Relaxed structures: Ag2CO3

In Ag2CO3, one C atom in 6 was replaced by Si or Ge. All runs used one cell of 36 atoms, in which the atoms and the lattice relaxed.

Si substituting for C in Ag2CO3 (P21/m), 1 in 6, relaxed in r2SCAN (VASP):
36
Lattice="-3.3718 0 4.9363 6.1424 0 4.8303 0 9.8138 0" pbc="T T T"
O 0.021 2.453 0.13
Ag 0.687 5.529 0.907
Ag 0.687 9.192 0.907
C 0.515 2.453 1.332
O 0.764 1.341 1.93
O 0.764 3.566 1.93
O 2.152 6.018 2.701
O 2.152 8.702 2.701
O -1.096 6.243 3.006
O -1.096 8.477 3.006
C -0.647 7.36 3.376
Si 2.069 7.36 3.581
Ag -0.786 0.674 3.944
Ag 2.255 0.768 3.856
Ag 2.255 4.139 3.856
Ag -0.786 4.233 3.944
O 0.425 7.36 4.244
O 2.939 7.36 4.937
O -0.152 2.453 5.071
O 2.984 2.453 5.104
Ag 3.585 5.525 5.887
Ag 3.585 9.195 5.887
Ag 0.53 5.704 6.008
Ag 0.53 9.016 6.008
C 0.361 2.453 6.276
C 3.536 2.453 6.283
O 0.604 1.337 6.861
O 3.811 1.338 6.871
O 0.604 3.57 6.861
O 3.811 3.569 6.871
O 1.921 6.246 7.914
O 1.921 8.474 7.914
C 2.206 7.36 8.489
Ag 1.983 0.72 8.776
Ag 1.983 4.187 8.776
O 2.794 7.36 9.654

Si substituting for C in Ag2CO3 (P21/m), 1 in 6, relaxed in PBEsol (VASP):
36
Lattice="-3.382 0 4.969 6.029 0 4.7721 0 9.7352 0" pbc="T T T"
O -0.082 2.434 0.126
Ag 0.705 5.481 0.89
Ag 0.705 9.121 0.89
C 0.443 2.434 1.321
O 0.704 1.319 1.916
O 0.704 3.549 1.916
O 2.133 5.954 2.675
O 2.133 8.648 2.675
O -1.093 6.182 3.023
O -1.093 8.42 3.023
C -0.643 7.301 3.399
Si 2.069 7.301 3.57
Ag 2.184 0.744 3.845
Ag 2.184 4.124 3.845
Ag -0.801 0.647 3.963
Ag -0.801 4.221 3.963
O 0.429 7.301 4.272
O -3.291 7.301 4.843
O 2.986 7.301 4.908
O -0.286 2.434 5.071
O 2.804 2.434 5.079
Ag 3.511 5.465 5.849
Ag 3.511 9.138 5.849
Ag 0.498 5.645 5.989
Ag 0.498 8.958 5.989
C 3.388 2.434 6.248
C 0.248 2.434 6.275
O 3.675 1.318 6.835
O 3.675 3.55 6.835
O 0.497 1.315 6.859
O 0.497 3.552 6.859
O 1.841 6.185 7.88
O 1.841 8.417 7.88
C 2.132 7.301 8.457
Ag 1.855 0.687 8.774
Ag 1.855 4.18 8.774

Ge substituting for C in Ag2CO3 (P21/m), 1 in 6, relaxed in r2SCAN (VASP):
36
Lattice="-3.3887 0 4.9311 6.1739 0 4.8286 0 9.8901 0" pbc="T T T"
O -0.015 2.473 0.116
Ag 0.647 5.553 0.891
Ag 0.647 9.282 0.891
C 0.494 2.473 1.312
O 0.751 1.36 1.908
O 0.751 3.585 1.908
O 2.191 5.966 2.62
O 2.191 8.869 2.62
O -1.104 6.3 3.029
O -1.104 8.536 3.029
C -0.666 7.418 3.42
Ge 2.161 7.418 3.552
Ag -0.783 0.675 3.932
Ag 2.278 0.799 3.853
Ag 2.278 4.146 3.853
Ag -0.783 4.27 3.932
O 0.376 7.418 4.314
O -0.149 2.473 5.044
O 3.035 7.418 5.048
O 2.988 2.473 5.123
Ag 3.622 5.533 5.914
Ag 3.622 9.302 5.914
Ag 0.607 5.695 5.953
Ag 0.607 9.14 5.953
C 0.358 2.473 6.25
C 3.544 2.473 6.3
O 0.601 1.357 6.839
O 0.601 3.588 6.839
O 3.82 1.359 6.889
O 3.82 3.586 6.889
O 1.901 6.303 7.933
O 1.901 8.532 7.933
C 2.204 7.418 8.501
Ag 1.962 0.727 8.759
Ag 1.962 4.218 8.759
O 2.817 7.418 9.653

Ge substituting for C in Ag2CO3 (P21/m), 1 in 6, relaxed in PBEsol (VASP):
36
Lattice="-3.4 0 4.9617 6.0667 0 4.7708 0 9.8093 0" pbc="T T T"
Ag 0.66 5.503 0.874
Ag 0.66 9.211 0.874
C 0.427 2.452 1.297
O 0.696 1.338 1.891
O 0.696 3.567 1.891
O 2.166 5.905 2.598
O 2.166 8.809 2.598
O -1.101 6.237 3.047
O -1.101 8.477 3.047
C -0.664 7.357 3.449
Ge 2.16 7.357 3.54
Ag 2.214 0.77 3.846
Ag 2.214 4.135 3.846
Ag -0.798 0.649 3.948
Ag -0.798 4.256 3.948
O 0.371 7.357 4.353
O -3.304 7.357 4.843
O 5.955 2.452 4.879
O -0.275 2.452 5.04
O 3.08 7.357 5.015
O 2.819 2.452 5.094
Ag 3.554 5.476 5.875
Ag 0.575 5.633 5.935
Ag 0.575 9.081 5.935
Ag 3.554 9.238 5.875
C 0.253 2.452 6.244
C 3.404 2.452 6.263
O 0.501 1.335 6.833
O 0.501 3.57 6.833
O 3.69 1.338 6.851
O 3.69 3.567 6.851
O 1.827 6.241 7.897
O 1.827 8.473 7.897
C 2.134 7.357 8.467
Ag 1.835 0.696 8.754
Ag 1.835 4.209 8.754
